Tetragonal Ca2LaAgF8 from first principles

The starting structure is a calculated one, made by putting other elements into a structure from the Materials Project or the Crystallography Open Database and relaxing it with the learned potential PET-OMat.

We optimised the atoms and lattice with plane-wave r2SCAN in our DFT code, keeping the symmetry. We then ran the hybrid HSE06 (VASP) on the result. For comparison we relaxed it with PBEsol (our DFT code).

Computing times, on virtual CPUs of a shared AMD EPYC server
Method | k-points | One run
r2SCAN (our DFT code) | 6×6×6 | 37 s on 1 CPU
PBEsol (our DFT code) | 6×6×6 | 32 s on 1 CPU
r2SCAN+D4 (our DFT code) | 6×6×6 | 28 s on 1 CPU
TASK (VASP) | 6×6×6 | not given
HSE06 (VASP) | 3×3×3 | not given
RS-DDH (our DFT code) | 3×3×3 | 47 s on 1 CPU
HSE06+BSE (VASP) | 5×5×5 | not given
One run is the wall time to compute the 12-atom cell from scratch, at fixed geometry with those k-points, plus any analysis of its bands, orbitals and charges, which differs between methods. One run of RS-DDH (our DFT code) leaves out the run for its permittivity. The time of a method with +BSE in its name includes its semilocal bands and screening, but not the run whose gap it borrows.

data_Ca2LaAgF8
_symmetry_space_group_name_H-M 'I4/mmm'
_symmetry_Int_Tables_number 139
_cell_length_a 5.569
_cell_length_b 5.569
_cell_length_c 11.313
_cell_angle_alpha 90
_cell_angle_beta 90
_cell_angle_gamma 90
loop_
_atom_site_label
_atom_site_fract_x
_atom_site_fract_y
_atom_site_fract_z
F1 0.2579 0.2579 0.1319
Ca1 0 0.5 0.25
Ag1 0 0 0
La1 0 0 0.5

Ca has 8 F at 2.38 Å; La has 8 F at 2.42 Å; Ag has 8 F at 2.52 Å.

Property | Method and value
Band gap (eV) | r2SCAN gives 4.00, HSE06 gives 5.52, PBEsol gives 3.41
Formation energy (eV/atom) | r2SCAN gives −3.781, PBEsol gives −3.478
Volume per atom (Å³) | r2SCAN gives 14.62, PBEsol gives 14.42
Mean static permittivity | r2SCAN gives 8.3, PBEsol gives 9.3
Bulk modulus (GPa) | PBEsol gives 81
Harmonic-mean electron mass (m_e) | r2SCAN gives 0.624, PBEsol gives 0.615

In r2SCAN the gap is indirect; the valence edge is mainly Ag d; the conduction edge is mainly Ag s and Ca s. The hybrid RS-DDH in our DFT code disagrees on the band gap, giving 7.86 eV.

At 0 K, r2SCAN finds no imaginary vibration at the zone centre.